Relaxed structures: TaNb3N4

The amount of B in TaNb3N4 was varied, by putting it in place of one N atom (next to 4 Nb and 2 Ta) in cells of 24, 16 and 8 atoms. In each cell the atoms and the lattice relaxed.

TaNb3N4 (Fmm2), relaxed in r2SCAN+rVV10 (VASP):
{"group": "Fmm2", "cell": {"a": 5.785, "b": 5.92, "c": 10.251}, "sites": [["N", "8b", 0.25, 0.25, 0.1648], ["N", "8d", 0.2476, 0, 0.4185], ["Nb", "4a", 0, 0, 0.0828], ["Nb", "8c", 0, 0.2493, 0.8336], ["Ta", "4a", 0, 0, 0.5833]]}

TaNb3N4 (Fmm2), relaxed in PBE (CP2K):
{"group": "Fmm2", "cell": {"a": 5.768, "b": 5.913, "c": 10.239}, "sites": [["N", "8b", 0.25, 0.25, 0.1651], ["N", "8d", 0.248, 0, 0.4182], ["Nb", "4a", 0, 0, 0.0829], ["Nb", "8c", 0, 0.2493, 0.8336], ["Ta", "4a", 0, 0, 0.5833]]}

B substituting for N (next to 4 Nb and 2 Ta) in TaNb3N4 (Fmm2), 8.33% B, relaxed in PBEsol (Quantum ESPRESSO):
24
Lattice="-2.9489 5.1065 -0.0015 2.9489 5.1065 0.0015 2.9446 0 -8.571" pbc="T T T"
N 2.948 1.708 -8.553
N 4.405 4.257 -8.558
N 2.945 6.797 -8.555
N 1.487 4.259 -8.547
Nb 2.949 3.405 -7.143
Ta 1.471 5.958 -7.143
Nb 4.42 5.954 -7.142
Nb 2.942 8.511 -7.141
N 1.455 4.259 -5.739
N -0.003 6.797 -5.731
N 2.943 6.814 -5.731
N 1.486 9.363 -5.727
Ta 1.463 0.847 -4.288
Nb 0 3.406 -4.286
Nb 2.941 3.416 -4.287
Nb 1.478 5.949 -4.286
B -0.001 6.81 -2.857
N 2.947 6.793 -2.856
N 1.468 9.373 -2.865
N 1.478 4.267 -2.848
Nb -0.002 3.406 -1.429
Nb -1.481 5.949 -1.429
Ta 1.483 5.953 -1.425
Nb 0.005 8.522 -1.426

B substituting for N (next to 4 Nb and 2 Ta) in TaNb3N4 (Fmm2), 8.33% B, relaxed in PBE (CP2K):
24
Lattice="-2.975 5.1521 -0.002 2.975 5.1521 0.002 2.9693 0 -8.6408" pbc="T T T"
N 2.973 1.716 -8.623
N 1.498 4.303 -8.611
N 4.443 4.3 -8.632
N 2.969 6.852 -8.622
Nb 2.974 3.436 -7.202
Ta 1.483 6.01 -7.201
Nb 4.458 6.006 -7.199
Nb 2.966 8.588 -7.199
N 1.467 4.303 -5.791
N -0.003 6.852 -5.78
N 2.967 6.868 -5.777
N 1.497 9.453 -5.769
Ta 1.476 0.854 -4.321
Nb -0.001 3.437 -4.321
Nb 2.966 3.443 -4.32
Nb 1.488 6.003 -4.318
N -1.495 4.311 -2.896
N 1.491 4.311 -2.866
N 2.973 6.846 -2.879
B -0.002 6.868 -2.881
Nb -0.003 3.437 -1.441
Nb -1.492 6.003 -1.444
Ta 1.495 6.006 -1.438
Nb 0.006 8.595 -1.44

B substituting for N (next to 4 Nb and 2 Ta) in TaNb3N4 (Fmm2), 12.5% B, relaxed in PBEsol (Quantum ESPRESSO):
16
Lattice="-0.0045 0 -5.7135 -2.9586 5.1227 -0.0023 2.9586 5.1227 0.0023" pbc="T T T"
N -1.454 4.262 -5.708
Nb -0.001 3.417 -4.285
Ta -1.49 5.973 -4.288
Nb 1.482 5.968 -4.283
Nb -0.009 8.548 -4.286
N -0.002 1.687 -2.857
N -1.489 4.281 -2.866
B -0.002 6.83 -2.857
N 1.484 4.281 -2.847
Nb -0.003 3.417 -1.428
Nb -1.486 5.968 -1.431
Ta 1.486 5.973 -1.426
Nb 0.004 8.548 -1.427
N 0 1.731 0
N 1.45 4.262 -0.005
N 0 6.82 0

B substituting for N (next to 4 Nb and 2 Ta) in TaNb3N4 (Fmm2), 12.5% B, relaxed in PBE (CP2K):
16
Lattice="-0.006 0 -5.7591 -2.9854 5.1691 -0.0031 2.9854 5.1691 0.0031" pbc="T T T"
N -1.469 4.307 -5.749
Nb -0.002 3.448 -4.32
Ta -1.504 6.027 -4.321
Nb 1.491 6.023 -4.315
Nb -0.01 8.622 -4.319
N -0.003 1.695 -2.88
N -1.503 4.327 -2.895
N 1.497 4.327 -2.864
B -0.003 6.89 -2.88
Nb -0.004 3.448 -1.439
Nb -1.497 6.023 -1.444
Ta 1.498 6.027 -1.438
Nb 0.004 8.622 -1.441
N 0 1.739 0
N 1.463 4.307 -0.01
N 0 6.875 0

B substituting for N (next to 4 Nb and 2 Ta) in TaNb3N4 (Fmm2), 25% B, relaxed in PBEsol (Quantum ESPRESSO):
8
Lattice="-2.9977 0 -2.8731 2.9845 0 -2.8596 0.0066 -5.155 2.8663" pbc="T T T"
Nb -0.016 -1.71 -4.307
B -0.007 -3.424 -2.866
N -1.467 -0.857 -2.861
N 1.454 -0.857 -2.872
Nb -1.499 -4.301 -1.437
Ta 1.492 -4.299 -1.43
Nb 0.003 -1.71 -1.426
N 0 -3.462 0

B substituting for N (next to 4 Nb and 2 Ta) in TaNb3N4 (Fmm2), 25% B, relaxed in r2SCAN+rVV10 (VASP):
8
Lattice="-3.035 0 -2.904 3.0151 0 -2.8835 0.01 -5.2082 2.8937" pbc="T T T"
Nb -0.023 -1.733 -4.344
B -0.01 -3.467 -2.894
N -1.485 -0.856 -2.88
N 1.465 -0.856 -2.907
Nb -1.518 -4.339 -1.452
Ta 1.508 -4.34 -1.442
Nb 0.003 -1.733 -1.444
N 0 -3.509 0

B substituting for N (next to 4 Nb and 2 Ta) in TaNb3N4 (Fmm2), 25% B, relaxed in PBE (CP2K):
8
Lattice="-3.0284 0 -2.8961 3.0107 0 -2.8779 0.0089 -5.2042 2.887" pbc="T T T"
Nb -0.02 -1.729 -4.334
B -0.009 -3.46 -2.887
N -1.482 -0.858 -2.876
N 1.464 -0.858 -2.898
Nb -1.514 -4.34 -1.448
Ta 1.505 -4.34 -1.439
Nb 0.003 -1.729 -1.44
N 0 -3.503 0
